Relaxed structures: MnSnNi6

In MnSnNi6, every Mn atom was replaced by Fe, Co or Pt. Each began in the structure of MnSnNi6, and the atoms and the lattice relaxed within its symmetry.

MnSnNi6 (P4/mmm), spin-polarized, relaxed in r2SCAN (VASP):
{"group": "P4/mmm", "cell": {"a": 3.637, "c": 14.394}, "sites": [["Mn", "2g", 0, 0, 0.381], ["Ni", "2e", 0, 0.5, 0.5], ["Ni", "2f", 0, 0.5, 0], ["Ni", "2h", 0.5, 0.5, 0.1293], ["Ni", "2h", 0.5, 0.5, 0.3794], ["Ni", "4i", 0, 0.5, 0.2615], ["Sn", "2g", 0, 0, 0.131]]}

MnSnNi6 (P4/mmm), spin-polarized, relaxed in PBEsol (VASP):
{"group": "P4/mmm", "cell": {"a": 3.612, "c": 14.243}, "sites": [["Mn", "2g", 0, 0, 0.3816], ["Ni", "2e", 0, 0.5, 0.5], ["Ni", "2f", 0, 0.5, 0], ["Ni", "2h", 0.5, 0.5, 0.1307], ["Ni", "2h", 0.5, 0.5, 0.3805], ["Ni", "4i", 0, 0.5, 0.2635], ["Sn", "2g", 0, 0, 0.1319]]}

FeSnNi6 (P4/mmm), spin-polarized, relaxed in PBEsol (VASP):
{"group": "P4/mmm", "cell": {"a": 3.603, "c": 14.213}, "sites": [["Fe", "2g", 0, 0, 0.3822], ["Ni", "2e", 0, 0.5, 0.5], ["Ni", "2f", 0, 0.5, 0], ["Ni", "2h", 0.5, 0.5, 0.1318], ["Ni", "2h", 0.5, 0.5, 0.382], ["Ni", "4i", 0, 0.5, 0.2662], ["Sn", "2g", 0, 0, 0.1324]]}

CoSnNi6 (P4/mmm), spin-polarized, relaxed in PBEsol (VASP):
{"group": "P4/mmm", "cell": {"a": 3.591, "c": 14.184}, "sites": [["Co", "2g", 0, 0, 0.383], ["Ni", "2e", 0, 0.5, 0.5], ["Ni", "2f", 0, 0.5, 0], ["Ni", "2h", 0.5, 0.5, 0.1327], ["Ni", "2h", 0.5, 0.5, 0.3831], ["Ni", "4i", 0, 0.5, 0.2675], ["Sn", "2g", 0, 0, 0.133]]}

SnPtNi6 (P4/mmm), spin-polarized, relaxed in PBEsol (VASP):
{"group": "P4/mmm", "cell": {"a": 3.644, "c": 14.495}, "sites": [["Ni", "2e", 0, 0.5, 0.5], ["Ni", "2f", 0, 0.5, 0], ["Ni", "2h", 0.5, 0.5, 0.128], ["Ni", "2h", 0.5, 0.5, 0.377], ["Ni", "4i", 0, 0.5, 0.2561], ["Pt", "2g", 0, 0, 0.379], ["Sn", "2g", 0, 0, 0.1282]]}
